Relaxed structures: NbNiGe

Films of NbNiGe with (100) faces were cut to different thicknesses. Each has the bulk's composition, and bare surfaces. The in-plane lattice was held at the bulk's, and all atoms relaxed.

The (100) surface of NbNiGe (Pnma), 6.2 Å film, relaxed in r2SCAN:
12
Lattice="3.7555 0 0 0 7.174 0 0 0 18.8631" pbc="T T F"
Ge 0.939 2.894 6.491
Ni 2.817 4.062 7.136
Nb 2.817 1.348 7.692
Nb 0.939 5.767 7.964
Ni 0.939 3.063 8.904
Ge 2.817 4.387 9.392
Ge 0.939 0.8 9.471
Ni 2.817 6.65 9.959
Nb 2.817 2.18 10.899
Nb 0.939 4.935 11.171
Ni 0.939 0.475 11.727
Ge 2.817 6.481 12.372

The (100) surface of NbNiGe (Pnma), 6.2 Å film, relaxed in PBEsol:
12
Lattice="3.7486 0 0 0 7.1358 0 0 0 18.8631" pbc="T T F"
Ge 0.937 2.862 6.5
Ni 2.811 4.042 7.122
Nb 2.811 1.331 7.722
Nb 0.937 5.753 7.983
Ni 0.937 3.051 8.905
Ge 2.811 4.37 9.373
Ge 0.937 0.802 9.49
Ni 2.811 6.618 9.958
Nb 2.811 2.185 10.88
Nb 0.937 4.899 11.141
Ni 0.937 0.474 11.741
Ge 2.811 6.43 12.363

The (100) surface of NbNiGe (Pnma), 6.2 Å film, relaxed in r2SCAN+rVV10:
12
Lattice="3.7479 0 0 0 7.1506 0 0 0 18.8631" pbc="T T F"
Ge 0.937 2.883 6.49
Ni 2.811 4.047 7.135
Nb 2.811 1.33 7.693
Nb 0.937 5.76 7.964
Ni 0.937 3.055 8.899
Ge 2.811 4.378 9.385
Ge 0.937 0.803 9.478
Ni 2.811 6.63 9.964
Nb 2.811 2.184 10.899
Nb 0.937 4.905 11.17
Ni 0.937 0.472 11.728
Ge 2.811 6.458 12.373

The (100) surface of NbNiGe (Pnma), 9.4 Å film, relaxed in r2SCAN:
18
Lattice="3.7555 0 0 0 7.174 0 0 0 21.9861" pbc="T T F"
Ge 0.939 2.743 6.447
Ni 2.817 3.9 7.043
Nb 2.817 1.187 7.724
Nb 0.939 5.908 7.958
Ni 0.939 3.076 8.829
Ge 2.817 4.46 9.255
Ge 0.939 0.829 9.599
Ni 2.817 6.675 10.023
Nb 2.817 2.325 10.864
Nb 0.939 4.849 11.122
Ni 0.939 0.499 11.964
Ge 2.817 6.345 12.387
Ge 0.939 2.714 12.732
Ni 2.817 4.098 13.157
Nb 2.817 1.266 14.028
Nb 0.939 5.987 14.262
Ni 0.939 3.274 14.943
Ge 2.817 4.431 15.539

The (100) surface of NbNiGe (Pnma), 9.4 Å film, relaxed in PBEsol:
18
Lattice="3.7486 0 0 0 7.1358 0 0 0 21.9861" pbc="T T F"
Ge 0.937 2.712 6.474
Ni 2.811 3.884 7.066
Nb 2.811 1.181 7.747
Nb 0.937 5.866 7.988
Ni 0.937 3.062 8.846
Ge 2.811 4.433 9.278
Ge 0.937 0.826 9.603
Ni 2.811 6.646 10.029
Nb 2.811 2.304 10.865
Nb 0.937 4.832 11.121
Ni 0.937 0.49 11.957
Ge 2.811 6.31 12.383
Ge 0.937 2.703 12.708
Ni 2.811 4.073 13.14
Nb 2.811 1.269 13.998
Nb 0.937 5.955 14.239
Ni 0.937 3.251 14.92
Ge 2.811 4.423 15.512

The (100) surface of NbNiGe (Pnma), 9.4 Å film, relaxed in r2SCAN+rVV10:
18
Lattice="3.7479 0 0 0 7.1506 0 0 0 21.9861" pbc="T T F"
Ge 0.937 2.74 6.454
Ni 2.811 3.897 7.053
Nb 2.811 1.185 7.73
Nb 0.937 5.885 7.959
Ni 0.937 3.066 8.833
Ge 2.811 4.444 9.263
Ge 0.937 0.824 9.603
Ni 2.811 6.653 10.024
Nb 2.811 2.314 10.864
Nb 0.937 4.837 11.122
Ni 0.937 0.498 11.962
Ge 2.811 6.326 12.383
Ge 0.937 2.707 12.723
Ni 2.811 4.085 13.153
Nb 2.811 1.265 14.027
Nb 0.937 5.966 14.256
Ni 0.937 3.253 14.933
Ge 2.811 4.41 15.532

The (100) surface of NbNiGe (Pnma), 12.5 Å film, relaxed in r2SCAN:
24
Lattice="3.7555 0 0 0 7.174 0 0 0 25.1092" pbc="T T F"
Ge 0.939 2.779 6.443
Ni 2.817 3.946 7.014
Nb 2.817 1.219 7.704
Nb 0.939 5.928 7.951
Ni 0.939 3.088 8.83
Ge 2.817 4.479 9.231
Ge 0.939 0.847 9.584
Ni 2.817 6.706 10.02
Nb 2.817 2.341 10.85
Nb 0.939 4.869 11.094
Ni 0.939 0.5 11.954
Ge 2.817 6.344 12.381
Ge 0.939 2.757 12.729
Ni 2.817 4.087 13.155
Nb 2.817 1.282 14.015
Nb 0.939 5.928 14.26
Ni 0.939 3.119 15.089
Ge 2.817 4.434 15.525
Ge 0.939 0.892 15.878
Ni 2.817 6.675 16.279
Nb 2.817 2.341 17.158
Nb 0.939 4.806 17.405
Ni 0.939 0.359 18.095
Ge 2.817 6.365 18.667

The (100) surface of NbNiGe (Pnma), 12.5 Å film, relaxed in PBEsol:
24
Lattice="3.7486 0 0 0 7.1358 0 0 0 25.1092" pbc="T T F"
Ge 0.937 2.753 6.481
Ni 2.811 3.933 7.053
Nb 2.811 1.218 7.743
Nb 0.937 5.885 7.988
Ni 0.937 3.079 8.859
Ge 2.811 4.454 9.269
Ge 0.937 0.843 9.601
Ni 2.811 6.675 10.04
Nb 2.811 2.319 10.86
Nb 0.937 4.852 11.109
Ni 0.937 0.493 11.962
Ge 2.811 6.31 12.392
Ge 0.937 2.742 12.718
Ni 2.811 4.061 13.147
Nb 2.811 1.284 14
Nb 0.937 5.887 14.249
Ni 0.937 3.107 15.069
Ge 2.811 4.411 15.509
Ge 0.937 0.886 15.84
Ni 2.811 6.647 16.25
Nb 2.811 2.317 17.121
Nb 0.937 4.786 17.366
Ni 0.937 0.365 18.057
Ge 2.811 6.32 18.628

The (100) surface of NbNiGe (Pnma), 12.5 Å film, relaxed in r2SCAN+rVV10:
24
Lattice="3.7479 0 0 0 7.1506 0 0 0 25.1092" pbc="T T F"
Ge 0.937 2.776 6.454
Ni 2.811 3.945 7.029
Nb 2.811 1.217 7.713
Nb 0.937 5.902 7.956
Ni 0.937 3.077 8.839
Ge 2.811 4.461 9.245
Ge 0.937 0.841 9.59
Ni 2.811 6.682 10.026
Nb 2.811 2.328 10.856
Nb 0.937 4.854 11.099
Ni 0.937 0.497 11.955
Ge 2.811 6.323 12.381
Ge 0.937 2.748 12.728
Ni 2.811 4.072 13.154
Nb 2.811 1.279 14.01
Nb 0.937 5.903 14.253
Ni 0.937 3.107 15.083
Ge 2.811 4.416 15.519
Ge 0.937 0.885 15.864
Ni 2.811 6.653 16.27
Nb 2.811 2.327 17.153
Nb 0.937 4.792 17.396
Ni 0.937 0.369 18.08
Ge 2.811 6.352 18.656
